Relaxed structures: HfPtS3Se

Sheets with different numbers of (100) layers were taken from layered HfPtS3Se, stacked as in the bulk. Indices refer to the conventional cell of the ordered crystal (Pm). Each sheet stands free in vacuum, and its atoms and in-plane lattice relaxed.

HfPtS3Se (Pm), relaxed in rVV10 (our DFT code):
{"group": "Pm", "cell": {"a": 5.856, "b": 3.679, "c": 6.098, "beta": 93.45}, "sites": [["Hf", "1a", 0.9934, 0, 0.5371], ["Pt", "1b", 0.9951, 0.5, 0.9815], ["S", "1a", 0.7348, 0, 0.8393], ["S", "1b", 0.2622, 0.5, 0.6775], ["S", "1b", 0.7696, 0.5, 0.3077], ["Se", "1a", 0.2449, 0, 0.1568]]}

HfPtS3Se (Pm), relaxed in r2SCAN+D3(BJ) (our DFT code):
{"group": "Pm", "cell": {"a": 5.901, "b": 3.619, "c": 6.003, "beta": 93.27}, "sites": [["Hf", "1a", 0.9943, 0, 0.535], ["Pt", "1b", 0.9949, 0.5, 0.982], ["S", "1a", 0.7426, 0, 0.8421], ["S", "1b", 0.2569, 0.5, 0.6799], ["S", "1b", 0.7739, 0.5, 0.307], ["Se", "1a", 0.2373, 0, 0.154]]}

HfPtS3Se (Pm), relaxed in LDA (SIESTA):
{"group": "Pm", "cell": {"a": 5.662, "b": 3.58, "c": 5.88, "beta": 94.13}, "sites": [["Hf", "1a", 0.9957, 0, 0.5428], ["Pt", "1b", 0.9911, 0.5, 0.974], ["S", "1a", 0.7228, 0, 0.8376], ["S", "1b", 0.2737, 0.5, 0.6791], ["S", "1b", 0.7673, 0.5, 0.3055], ["Se", "1a", 0.2493, 0, 0.1609]]}

A sheet of HfPtS3Se (Pm), 1 layer, relaxed in HSE06+D3 (VASP):
6
Lattice="5.9929 0 0 0 3.5952 0 0 0 16.0821" pbc="T T F"
S 4.003 1.798 6.524
Se 0.833 0 6.639
Hf 3.205 0 8.069
Pt 5.889 1.798 8.064
S 1.905 1.798 9.351
S 5.139 0 9.547

A sheet of HfPtS3Se (Pm), 1 layer, relaxed in rVV10 (our DFT code):
6
Lattice="6.0972 0 0 0 3.6583 0 0 0 16.0821" pbc="T T F"
S 4.052 1.829 6.492
Se 0.862 0 6.6
Hf 3.276 0 8.073
Pt 5.984 1.829 8.064
S 1.953 1.829 9.367
S 5.213 0 9.598

A sheet of HfPtS3Se (Pm), 1 layer, relaxed in r2SCAN+D3(BJ) (our DFT code):
6
Lattice="6.0208 0 0 0 3.6088 0 0 0 16.0821" pbc="T T F"
S 4.016 1.804 6.517
Se 0.843 0 6.63
Hf 3.222 0 8.07
Pt 5.914 1.804 8.062
S 1.919 1.804 9.355
S 5.158 0 9.56

A sheet of HfPtS3Se (Pm), 1 layer, relaxed in LDA (SIESTA):
6
Lattice="5.8816 0 0 0 3.5574 0 0 0 16.0821" pbc="T T F"
S 3.899 1.779 6.483
Se 0.835 0 6.621
Hf 3.19 0 8.057
Pt 5.734 1.779 8.084
S 1.887 1.779 9.34
S 5.041 0 9.609

A sheet of HfPtS3Se (Pm), 2 layers, relaxed in HSE06+D3 (VASP):
12
Lattice="5.9868 0 0 0 3.5981 0 0 0 21.931" pbc="T T F"
S 4.013 1.799 6.417
Se 0.846 0 6.529
Hf 3.215 0 7.96
Pt 5.895 1.799 7.956
S 1.919 1.799 9.248
S 5.149 0 9.429
S 4.328 1.799 12.481
Se 1.169 0 12.601
Hf 3.538 0 14.026
Pt 0.23 1.799 14.021
S 2.238 1.799 15.306
S 5.467 0 15.506

A sheet of HfPtS3Se (Pm), 2 layers, relaxed in rVV10 (our DFT code):
12
Lattice="6.0946 0 0 0 3.6674 0 0 0 21.931" pbc="T T F"
S 4.041 1.834 6.485
Se 0.857 0 6.585
Hf 3.263 0 8.058
Pt 5.97 1.834 8.052
S 1.948 1.834 9.37
S 5.204 0 9.573
S 4.398 1.834 12.351
Se 1.23 0 12.463
Hf 3.642 0 13.939
Pt 0.251 1.834 13.919
S 2.315 1.834 15.222
S 5.572 0 15.462

A sheet of HfPtS3Se (Pm), 2 layers, relaxed in r2SCAN+D3(BJ) (our DFT code):
12
Lattice="6.0118 0 0 0 3.6138 0 0 0 21.931" pbc="T T F"
S 4.013 1.807 6.491
Se 0.849 0 6.597
Hf 3.218 0 8.04
Pt 5.908 1.807 8.031
S 1.924 1.807 9.337
S 5.159 0 9.516
S 4.346 1.807 12.392
Se 1.19 0 12.516
Hf 3.566 0 13.949
Pt 0.239 1.807 13.941
S 2.263 1.807 15.229
S 5.493 0 15.443

A sheet of HfPtS3Se (Pm), 2 layers, relaxed in LDA (SIESTA):
12
Lattice="5.8784 0 0 0 3.5697 0 0 0 21.931" pbc="T T F"
S 3.86 1.785 6.603
Se 0.8 0 6.735
Hf 3.149 0 8.164
Pt 5.687 1.785 8.202
S 1.851 1.785 9.469
S 4.999 0 9.713
S 4.258 1.785 12.214
Se 1.222 0 12.359
Hf 3.573 0 13.8
Pt 0.234 1.785 13.812
S 2.268 1.785 15.064
S 5.419 0 15.345
